Ge2SnTe4 (C2/m)

The starting structure is a calculated one from the Alexandria database (agm005882336).

Method
Structure relaxed by r2SCAN in our DFT code. Relaxed separately: PBEsol (our DFT code) and the machine-learned potential SevenNet-0.

Computing times, on virtual CPUs of a shared AMD EPYC server
Method | k-points | One run
r2SCAN (our DFT code) | 10×6×10 | 1.8 min on 2 CPUs
r2SCAN (VASP) | 10×6×10 | not given
PBEsol (our DFT code) | 10×6×10 | 2 min on 1 CPU
MS1 (VASP) | 10×6×10 | not given
r2SCAN+SOC (our DFT code) | 10×6×10 | 88 s on 8 CPUs
HSE06 (our DFT code) | 10×6×10 | 81 s on 16 CPUs
SevenNet-0 | n/a | under 1 s on 1 CPU
One run is the wall time to compute the 7-atom cell from scratch, at fixed geometry with those k-points, plus any analysis of its bands, orbitals and charges, which differs between methods.

The density of states is a broadened average over interpolated bands, and can be 20% or more from the value at the Fermi level itself.

Structure
The crystal is monoclinic (C2/m). Its primitive cell in JSON:
{"lattice_angstrom": [[0.0, 4.1072, 0.0], [-3.2169, 0.0, 6.5094], [7.9861, -2.0536, -0.0272]], "species": ["Ge", "Ge", "Sn", "Te", "Te", "Te", "Te"], "fractional": [[0.2526, 0.2851, 0.5053], [0.7474, 0.7149, 0.4947], [0.0, 0.0, 0.0], [0.129, 0.4672, 0.258], [0.871, 0.5328, 0.742], [0.3701, 0.0365, 0.7402], [0.6299, 0.9635, 0.2598]]}

Properties
Formation energy (eV/atom): r2SCAN gives −0.058, PBEsol gives −0.095, SevenNet-0 gives −0.137
Volume per atom (Å³): r2SCAN gives 30.45, PBEsol gives 28.99, SevenNet-0 gives 31.69
Bulk modulus (GPa): PBEsol gives 38, SevenNet-0 gives 29
Density of states at E_F (states/eV per atom): r2SCAN gives 0.38, PBEsol gives 0.38
Shear modulus (GPa): PBEsol gives 15, SevenNet-0 gives 11
Debye temperature from elasticity (K): PBEsol gives 169, SevenNet-0 gives 148
Highest phonon at Γ (cm⁻¹): PBEsol gives 196, SevenNet-0 gives 152

It has no band gap in r2SCAN, and the states at the Fermi level are mainly Te p. It has none in HSE06 either.

Stability
At 0 K, PBEsol finds no imaginary vibration at the zone centre.